Relaxed structures: In3GaAl2N6

One point defect at a time was put into In3GaAl2N6: Ga-on-Al antisite (site 2 of 2); In vacancy (site 3 of 3); N interstitial. The perfect cell has 24 atoms. Its lattice was held, and the atoms relaxed.

A neutral Ga-on-Al antisite (site 2 of 2) in In3GaAl2N6 (P1), 24-atom cell, relaxed in r2SCAN (VASP):
24
Lattice="0.0066 -3.3126 5.3869 -0.0066 -3.3126 -5.3869 8.7379 1.6563 0.0107" pbc="T T T"
In 2.038 -3.317 -2.719
In 7.771 -3.311 -2.666
Al 4.814 -1.656 -2.659
N 6.581 -1.654 -2.115
N 4.068 -3.312 -1.98
N 1.001 -4.969 -1.904
N 0.99 -1.657 -1.95
Al 1.026 -4.97 -0.039
In 6.721 -4.966 0.019
Ga 3.849 -3.317 0.008
Ga 1.028 -1.659 -0.032
In 6.714 -1.659 0.024
Ga 3.851 0.006 0.007
N 1.94 -3.354 0.503
N 1.941 0.039 0.502
N 7.971 -3.312 0.554
N 7.926 -0.001 0.591
N 4.675 -4.967 0.798
N 4.66 -1.657 0.797
In 2.045 -3.31 2.669
In 7.767 -3.313 2.69
Al 4.818 -1.655 2.727
N 6.588 -1.657 3.266
N 4.074 -3.312 3.407

A neutral Ga-on-Al antisite (site 2 of 2) in In3GaAl2N6 (P1), 24-atom cell, relaxed in PBEsol (VASP) (doubtful: it relaxed to a cell whose proportions differ from the given one's by over 8%):
24
Lattice="0.0064 -3.3108 5.3833 -0.0064 -3.3108 -5.3833 8.7174 1.6554 0.0103" pbc="T T T"
In 2.032 -3.314 -2.719
In 7.753 -3.31 -2.667
Al 4.799 -1.656 -2.66
N 6.572 -1.654 -2.111
N 4.055 -3.311 -1.975
N 0.999 -4.966 -1.906
N 0.99 -1.656 -1.946
Al 1.025 -4.966 -0.035
In 6.705 -4.963 0.018
Ga 3.841 -3.315 0.006
Ga 1.027 -1.656 -0.029
In 6.7 -1.658 0.022
Ga 3.843 0.004 0.006
N 1.938 -3.345 0.505
N 1.938 0.034 0.504
N 7.946 -3.31 0.559
N 7.908 0 0.59
N 4.661 -4.965 0.79
N 4.65 -1.657 0.789
In 2.039 -3.307 2.665
In 7.749 -3.312 2.689
Al 4.804 -1.655 2.723
N 6.578 -1.657 3.268
N 4.061 -3.311 3.408

A neutral In vacancy (site 3 of 3) in In3GaAl2N6 (P1), 24-atom cell, spin-polarized, relaxed in r2SCAN (VASP):
23
Lattice="0.0066 -3.3126 5.3869 -0.0066 -3.3126 -5.3869 8.7379 1.6563 0.0107" pbc="T T T"
In 7.803 -3.299 -2.677
Al 4.813 -1.629 -2.679
N 6.584 -1.66 -2.115
N 1 -5.041 -1.871
N 4.217 -3.313 -1.917
N 0.995 -1.589 -1.875
In 6.725 -4.968 0.018
Al 1.009 -4.943 -0.012
Ga 3.806 -3.316 0.011
Al 1.01 -1.687 -0.018
In 6.7 -1.655 0.037
Ga 3.818 0.001 0.023
N 1.879 -0.002 0.305
N 1.904 -3.315 0.49
N 7.951 -3.302 0.583
N 7.953 -0.009 0.576
N 4.653 -4.97 0.795
N 4.637 -1.658 0.798
In 2.089 -3.319 2.654
In 7.801 -3.313 2.718
Al 4.808 -1.685 2.709
N 6.58 -1.638 3.259
N 4.096 -3.316 3.409

A neutral In vacancy (site 3 of 3) in In3GaAl2N6 (P1), 24-atom cell, spin-polarized, relaxed in PBEsol (VASP) (doubtful: it relaxed to a cell whose proportions differ from the given one's by over 8%):
23
Lattice="0.0064 -3.3108 5.3833 -0.0064 -3.3108 -5.3833 8.7174 1.6554 0.0103" pbc="T T T"
In 7.788 -3.296 -2.673
Al 4.788 -1.645 -2.673
N 6.576 -1.657 -2.11
N 0.998 -5.042 -1.874
N 4.207 -3.314 -1.913
N 0.988 -1.581 -1.877
In 6.699 -4.965 0.02
Al 1.015 -4.945 -0.009
Ga 3.807 -3.316 -0.009
Al 1.015 -1.68 -0.014
In 6.676 -1.652 0.037
Ga 3.807 0 0.026
N 1.881 -0.001 0.306
N 1.908 -3.313 0.491
N 7.924 -3.3 0.582
N 7.927 -0.007 0.579
N 4.642 -4.97 0.789
N 4.626 -1.657 0.791
In 2.088 -3.316 2.65
In 7.785 -3.313 2.712
Al 4.783 -1.671 2.71
N 6.572 -1.638 3.261
N 4.088 -3.316 3.412

A neutral N interstitial in In3GaAl2N6 (P1), 24-atom cell, spin-polarized, relaxed in r2SCAN (VASP):
25
Lattice="0.0066 -3.3126 5.3869 -0.0066 -3.3126 -5.3869 8.7379 1.6563 0.0107" pbc="T T T"
In 2.06 -3.285 -2.723
In 7.812 -3.337 -2.704
Al 4.856 -1.584 -2.602
N 6.668 -1.625 -2.214
N 1.039 -4.945 -1.9
N 4.083 -3.227 -1.92
N 1.069 -1.608 -1.898
In 6.989 -1.572 -0.117
Al 1.039 -4.956 -0.038
Ga 3.727 -3.37 -0.023
Al 1.114 -1.601 -0.036
Ga 3.882 0.228 0.021
In 6.749 -4.931 0.117
N 1.851 -3.32 0.502
N 1.986 0.06 0.5
N 8.01 -3.28 0.58
N 8.094 0.098 0.577
N 4.68 -4.825 0.854
N 5.217 -0.993 0.916
N 4.189 -1.915 1.108
In 2.125 -3.263 2.667
In 7.849 -3.232 2.706
Al 4.869 -1.552 2.845
N 6.639 -1.638 3.375
N 4.131 -3.267 3.51

A neutral N interstitial in In3GaAl2N6 (P1), 24-atom cell, spin-polarized, relaxed in PBEsol (VASP) (doubtful: it relaxed to a cell whose proportions differ from the given one's by over 8%):
25
Lattice="0.0064 -3.3108 5.3833 -0.0064 -3.3108 -5.3833 8.7174 1.6554 0.0103" pbc="T T T"
In 2.056 -3.286 -2.723
In 7.792 -3.334 -2.705
Al 4.843 -1.587 -2.603
N 6.659 -1.624 -2.212
N 1.036 -4.943 -1.903
N 4.07 -3.227 -1.914
N 1.069 -1.609 -1.9
In 6.973 -1.564 -0.118
Al 1.037 -4.954 -0.036
Ga 3.722 -3.365 -0.02
Al 1.119 -1.599 -0.032
Ga 3.871 0.234 0.02
In 6.734 -4.925 0.111
N 1.851 -3.318 0.508
N 1.987 0.062 0.504
N 7.982 -3.274 0.581
N 8.071 0.104 0.578
N 4.673 -4.824 0.847
N 5.195 -0.989 0.903
N 4.189 -1.921 1.11
In 2.118 -3.261 2.663
In 7.832 -3.231 2.702
Al 4.848 -1.56 2.854
N 6.627 -1.639 3.369
N 4.114 -3.27 3.511
